Relaxed structures: AlB5N4P2

Hydrostatic pressure was applied to AlB5N4P2. The atoms and the lattice relaxed at each pressure.

AlB5N4P2 (Cm), unstable to distortion according to a learned potential, relaxed in rev-vdW-DF2 (VASP):
{"group": "Cm", "cell": {"a": 14.429, "b": 2.806, "c": 9.279, "beta": 126.19}, "sites": [["Al", "2a", 0.093, 0.5, 0.7277], ["B", "2a", 0.0688, 0, 0.2234], ["B", "2a", 0.2383, 0.5, 0.3133], ["B", "2a", 0.2675, 0, 0.7299], ["B", "2a", 0.4046, 0, 0.2595], ["B", "2a", 0.424, 0.5, 0.745], ["N", "2a", 0.1692, 0, 0.7325], ["N", "2a", 0.1876, 0, 0.2911], ["N", "2a", 0.317, 0.5, 0.7281], ["N", "2a", 0.4752, 0, 0.7524], ["P", "2a", 0.383, 0.5, 0.355], ["P", "2a", 0.4718, 0, 0.1422]]}

AlB5N4P2 (Cm), at 2 GPa, relaxed in rev-vdW-DF2 (VASP):
{"group": "Cm", "cell": {"a": 14.359, "b": 2.8, "c": 8.868, "beta": 127.73}, "sites": [["Al", "2a", 0.0949, 0.5, 0.4645], ["B", "2a", 0.0677, 0, 0.9076], ["B", "2a", 0.2366, 0.5, 0.155], ["B", "2a", 0.2691, 0, 0.812], ["B", "2a", 0.3975, 0, 0.5438], ["B", "2a", 0.4286, 0.5, 0.108], ["N", "2a", 0.1714, 0, 0.6131], ["N", "2a", 0.1866, 0, 0.0778], ["N", "2a", 0.3185, 0.5, 0.9138], ["N", "2a", 0.4812, 0, 0.2017], ["P", "2a", 0.378, 0.5, 0.4044], ["P", "2a", 0.4698, 0, 0.7983]]}

AlB5N4P2 (Cm), at 4 GPa, relaxed in rev-vdW-DF2 (VASP):
{"group": "Cm", "cell": {"a": 13.69, "b": 2.794, "c": 8.612, "beta": 125.52}, "sites": [["Al", "2a", 0.0948, 0.5, 0.4661], ["B", "2a", 0.0688, 0, 0.9056], ["B", "2a", 0.2363, 0.5, 0.1536], ["B", "2a", 0.2693, 0, 0.8134], ["B", "2a", 0.3926, 0, 0.5417], ["B", "2a", 0.4305, 0.5, 0.1088], ["N", "2a", 0.1723, 0, 0.6149], ["N", "2a", 0.1867, 0, 0.078], ["N", "2a", 0.3186, 0.5, 0.9161], ["N", "2a", 0.4838, 0, 0.2016], ["P", "2a", 0.3752, 0.5, 0.4028], ["P", "2a", 0.471, 0, 0.7974]]}
